Relaxed structures: Mg6ZnO7

In Mg6ZnO7, every O atom was replaced by S or Se. Each began in the structure of Mg6ZnO7, and the atoms and the lattice relaxed within its symmetry.

Mg6ZnS7 (R-3m), relaxed in PBEsol (VASP):
{"group": "R-3m", "cell": {"a": 3.647, "c": 62.476}, "sites": [["Mg", "6c", 0, 0, 0.1427], ["Mg", "6c", 0, 0, 0.2865], ["Mg", "6c", 0, 0, 0.4281], ["S", "3b", 0, 0, 0.5], ["S", "6c", 0, 0, 0.0708], ["S", "6c", 0, 0, 0.2146], ["S", "6c", 0, 0, 0.3559], ["Zn", "3a", 0, 0, 0]]}

Mg6ZnSe7 (R-3m), relaxed in PBEsol (VASP):
{"group": "R-3m", "cell": {"a": 3.837, "c": 65.757}, "sites": [["Mg", "6c", 0, 0, 0.1427], ["Mg", "6c", 0, 0, 0.2865], ["Mg", "6c", 0, 0, 0.4281], ["Se", "3b", 0, 0, 0.5], ["Se", "6c", 0, 0, 0.0708], ["Se", "6c", 0, 0, 0.2146], ["Se", "6c", 0, 0, 0.3558], ["Zn", "3a", 0, 0, 0]]}
